CrWTiHf2N5 (Imm2)

This crystal was modelled from Cr2TiHf2N5 (Imm2; itself made from HfN by substitution) by replacing 50% of the Cr by W in an ordered pattern.

VASP relaxed the cell in r2SCAN, with PBE PAW potentials (N, Ti_sv, Cr, Hf_pv, W_sv), a 520 eV cutoff, Gaussian smearing of 0.1 eV. A copy was also relaxed with PBEsol (VASP) and the machine-learned potential SevenNet-0.

Computing times, on virtual CPUs of a shared Intel Xeon server
Method | k-points | One run
r2SCAN (VASP) | 11×11×11 | not given
r2SCAN (GPAW) | 11×11×11 | 2.3 h on 8 CPUs
PBEsol (VASP) | 11×11×11 | not given
v2-sregTM (VASP) | 11×11×11 | not given
SevenNet-0 | n/a | under 1 s on 1 CPU
PBEsol+DMFT (w2dynamics) | 12×12×12 | not given
One run is the wall time to compute the 10-atom cell from scratch, at fixed geometry with those k-points, plus any analysis of its bands, orbitals and charges, which differs between methods. DMFT's k-points and times are for primitive cells, which can have fewer atoms, and one run covers its bands and all the iterations of its loop.

r2SCAN tends to overstate a metal's moments. The density of states is a broadened average over interpolated bands, and can be 20% or more from the value at the Fermi level itself. The spins were started parallel, and another order may lie lower.

{"space_group": "Imm2 (No. 44)", "abc_angstrom": [3.106, 4.372, 15.335], "angles": [90, 90, 90], "sites": [["N", "2b", 0.5, 0, 0.2865], ["N", "2b", 0.5, 0, 0.103], ["N", "2b", 0, 0.5, 0.4042], ["N", "2b", 0, 0.5, 0.202], ["N", "2b", 0, 0.5, 0.0019], ["Ti", "2a", 0, 0, 0.6103], ["W", "2a", 0, 0, 0.8036], ["Cr", "2a", 0, 0, 0.1937], ["Hf", "2a", 0, 0, 0.0036], ["Hf", "2a", 0, 0, 0.3913]]}

At 0 K, SevenNet-0 finds it unstable, with imaginary vibration at the zone centre (down to 136i cm⁻¹).

Property | Method and value
Formation energy (eV/atom) | PBEsol gives −1.307, SevenNet-0 gives −1.124
Spin moment per atom (μB) | PBEsol gives 0.18
Volume per atom (Å³) | PBEsol gives 10.12, SevenNet-0 gives 10.48
Density of states within 0.4 eV of E_F (states/eV per atom) | PBEsol gives 0.40

Dynamical mean-field theory (PBEsol+DMFT in w2dynamics; U = 5.7 eV and J = 0.7 eV on Cr d; U = 4.6 eV and J = 0.57 eV on Ti d; a static U of 6 eV on N p) describes the paramagnet at 600 K. Such results depend on U and J, and some true Mott insulators stay metals. The paramagnet is a bad metal, in which d electrons of Cr scatter too strongly to form quasiparticles, so it has no mass enhancement. It has unscreened d moments of up to 2.1 μB.